Monoclinic SnPb2SiO8 from first principles

This crystal was derived from SnGe2SiO8 (P2; itself made from GeO2 by substitution) by replacing Ge by Pb.

VASP relaxed the cell in PBEsol, with PBE PAW potentials (O, Si, Sn_d, Pb_d), a 520 eV cutoff, Gaussian smearing of 0.02 eV. That geometry also served for the hybrid PBE0@PBE (GPAW) and LAK (VASP). A copy was also relaxed with the machine-learned potential SevenNet-l3i5.

Computing times, on virtual CPUs of a shared server
Method | k-points | One run
PBEsol (VASP) | 6×5×5 | not given
LAK (VASP) | 6×5×5 | not given
PBE0@PBE (GPAW) | 3×3×3 | 2.9 min on 4 CPUs
SevenNet-l3i5 | n/a | 1.1 s on 1 CPU
One run is the wall time to compute the 12-atom cell from scratch, at fixed geometry with those k-points, plus any analysis of its bands, orbitals and charges, which differs between methods.

Spin-orbit coupling is left out of the properties listed below, though the crystal holds Pb.

The crystal is monoclinic (P2). Its primitive cell in POSCAR format:
SnPb2SiO8
1.0
4.7488 0 0.1674
0 5.7382 0
0.1852 0 5.1472
O Si Pb Sn
8 1 2 1
Direct
0.7295 0.1309 0.8511
0.2904 0.3932 0.7216
0.7096 0.3932 0.2784
0.2705 0.1309 0.1489
0.7706 0.8924 0.3497
0.2827 0.5767 0.175
0.7173 0.5767 0.825
0.2294 0.8924 0.6503
0.5 0.3438 0
0 0.8211 0
0 0.1979 0.5
0.5 0.6506 0.5

Si has 6 O at 1.78 to 1.88 Å; Sn has 6 O at 2.01 to 2.08 Å; Pb has 6 O at 2.08 to 2.35 Å.

Property | Method and value
Band gap (eV) | PBEsol gives 0.11, PBE0@PBE gives 2.17, LAK gives 0.60
Formation energy (eV/atom) | PBEsol gives −1.537, SevenNet-l3i5 gives −1.390
Volume per atom (Å³) | PBEsol gives 11.67, SevenNet-l3i5 gives 12.21
Bulk modulus (GPa) | SevenNet-l3i5 gives 147
Harmonic-mean electron mass (m_e) | LAK gives 0.159

The PBEsol gap is so narrow that the bands may be crossed or inverted.

At 0 K, SevenNet-l3i5 finds no imaginary vibration in a supercell of 48 atoms.